Relaxed structures: Mo4Se3Te5

The amount of Al in Mo4Se3Te5 was varied, by putting it in place of one Mo atom (site 4 of 4) in cells of 24 and 12 atoms. In each cell the atoms and the lattice relaxed.

Al substituting for Mo (site 4 of 4) in Mo4Se3Te5 (Pm), 12.5% Al, spin-polarized, relaxed in r2SCAN+rVV10 (VASP):
24
Lattice="-6.0691 3.4945 -0.0406 6.0691 3.4945 0.0406 -0.1111 -3.4945 -13.9539" pbc="T T T"
Te 0.928 -1.748 -12.184
Te -2.111 0 -12.209
Te 0.928 1.748 -12.184
Te 3.934 0 -12.146
Mo -1.111 -1.745 -10.387
Mo -4.141 0 -10.405
Mo -1.111 1.745 -10.387
Mo 1.908 0 -10.349
Te -2.133 0 -8.57
Te -5.177 1.736 -8.594
Te 0.892 1.759 -8.553
Te -2.137 3.494 -8.576
Se 1.727 0 -5.41
Se 1.967 3.494 -5.161
Se -1.036 1.702 -5.089
Se 5.033 1.792 -5.048
Al -2.336 3.494 -4.222
Mo 1.073 1.723 -3.554
Mo 1.073 5.266 -3.554
Mo 3.883 3.494 -3.513
Se -3.645 3.494 -2.193
Se 1.962 3.494 -1.913
Te -0.852 1.461 -1.623
Te -0.852 5.528 -1.623

Al substituting for Mo (site 4 of 4) in Mo4Se3Te5 (Pm), 12.5% Al, spin-polarized, relaxed in rev-vdW-DF2 (VASP):
24
Lattice="-6.0569 3.4818 -0.0373 6.0569 3.4818 0.0373 -0.1044 -3.4818 -13.7657" pbc="T T T"
Te 0.932 -1.742 -12.072
Te -2.104 0 -12.093
Te 0.932 1.742 -12.072
Te 3.928 0 -12.034
Mo -1.103 -1.74 -10.255
Mo -4.126 0 -10.269
Mo -1.103 1.74 -10.255
Mo 1.908 0 -10.217
Te -2.121 0 -8.419
Te -5.162 1.729 -8.441
Te 0.895 1.753 -8.404
Te -2.127 3.482 -8.425
Se 1.736 0 -5.359
Se -1.021 1.691 -5.061
Se 1.963 3.482 -5.113
Se 5.036 1.791 -5.024
Al -2.313 3.482 -4.12
Mo 1.067 1.71 -3.498
Mo 3.895 3.482 -3.466
Mo 1.067 5.254 -3.498
Se -3.666 3.482 -2.092
Se 1.969 3.482 -1.849
Te -0.867 1.505 -1.577
Te -0.867 5.459 -1.577

Al substituting for Mo (site 4 of 4) in Mo4Se3Te5 (Pm), 25% Al, spin-polarized, relaxed in r2SCAN+rVV10 (VASP):
12
Lattice="0 3.4872 0 -6.2196 0 -0.1771 0.4339 0 14.048" pbc="T T T"
Te -5.002 1.744 1.672
Te -1.906 0 1.779
Mo -4.015 0 3.511
Mo -0.893 1.744 3.592
Te -5.112 1.744 5.275
Te -1.999 0 5.364
Se -4.209 0 8.558
Se -0.774 1.744 8.956
Al -2.15 0 9.775
Mo -4.859 1.744 10.378
Se -3.467 0 11.766
Te -0.33 1.744 12.599

Al substituting for Mo (site 4 of 4) in Mo4Se3Te5 (Pm), 25% Al, spin-polarized, relaxed in rev-vdW-DF2 (VASP) (doubtful):
12
Lattice="0 3.4556 0 -6.2327 0 -0.1348 0.3461 0 13.8057" pbc="T T T"
Te -5.078 1.728 1.594
Te -1.978 0 1.682
Mo -4.072 0 3.449
Mo -0.94 1.728 3.506
Te -5.166 1.728 5.24
Te -2.042 0 5.306
Se -4.246 0 8.423
Se -0.787 1.728 8.816
Al -2.186 0 9.701
Mo -4.854 1.728 10.245
Se -3.556 0 11.691
Te -0.414 1.728 12.373
